Relaxed structures: CsRbAu2

In CsRbAu2, every Cs atom was replaced by Na or K. Each began in the structure of CsRbAu2, and the atoms and the lattice relaxed within its symmetry.

CsRbAu2 (Fm-3m), relaxed in PBE (GPAW):
{"group": "Fm-3m", "cell": {"a": 8.594}, "sites": [["Au", "8c", 0.25, 0.25, 0.25], ["Cs", "4b", 0, 0, 0.5], ["Rb", "4a", 0, 0, 0]]}

CsRbAu2 (Fm-3m), relaxed in rev-vdW-DF2 (VASP):
{"group": "Fm-3m", "cell": {"a": 8.326}, "sites": [["Au", "8c", 0.25, 0.25, 0.25], ["Cs", "4b", 0, 0, 0.5], ["Rb", "4a", 0, 0, 0]]}

CsRbAu2 (Fm-3m), relaxed in r2SCAN+rVV10 (VASP):
{"group": "Fm-3m", "cell": {"a": 8.262}, "sites": [["Au", "8c", 0.25, 0.25, 0.25], ["Cs", "4b", 0, 0, 0.5], ["Rb", "4a", 0, 0, 0]]}

CsRbAu2 (Fm-3m), relaxed in PBEsol (SIESTA):
{"group": "Fm-3m", "cell": {"a": 7.994}, "sites": [["Au", "8c", 0.25, 0.25, 0.25], ["Cs", "4b", 0, 0, 0.5], ["Rb", "4a", 0, 0, 0]]}

NaRbAu2 (Fm-3m), unstable to distortion according to a learned potential, relaxed in rev-vdW-DF2 (VASP):
{"group": "Fm-3m", "cell": {"a": 7.681}, "sites": [["Au", "8c", 0.25, 0.25, 0.25], ["Na", "4b", 0, 0, 0.5], ["Rb", "4a", 0, 0, 0]]}

NaRbAu2 (Fm-3m), unstable to distortion according to a learned potential, relaxed in r2SCAN+rVV10 (VASP):
{"group": "Fm-3m", "cell": {"a": 7.617}, "sites": [["Au", "8c", 0.25, 0.25, 0.25], ["Na", "4b", 0, 0, 0.5], ["Rb", "4a", 0, 0, 0]]}

NaRbAu2 (Fm-3m), unstable to distortion according to a learned potential, relaxed in PBEsol (SIESTA):
{"group": "Fm-3m", "cell": {"a": 7.465}, "sites": [["Au", "8c", 0.25, 0.25, 0.25], ["Na", "4b", 0, 0, 0.5], ["Rb", "4a", 0, 0, 0]]}

KRbAu2 (Fm-3m), relaxed in PBE (GPAW):
{"group": "Fm-3m", "cell": {"a": 8.225}, "sites": [["Au", "8c", 0.25, 0.25, 0.25], ["K", "4b", 0, 0, 0.5], ["Rb", "4a", 0, 0, 0]]}

KRbAu2 (Fm-3m), relaxed in r2SCAN+rVV10 (VASP):
{"group": "Fm-3m", "cell": {"a": 7.932}, "sites": [["Au", "8c", 0.25, 0.25, 0.25], ["K", "4b", 0, 0, 0.5], ["Rb", "4a", 0, 0, 0]]}

KRbAu2 (Fm-3m), relaxed in PBEsol (SIESTA):
{"group": "Fm-3m", "cell": {"a": 7.74}, "sites": [["Au", "8c", 0.25, 0.25, 0.25], ["K", "4b", 0, 0, 0.5], ["Rb", "4a", 0, 0, 0]]}
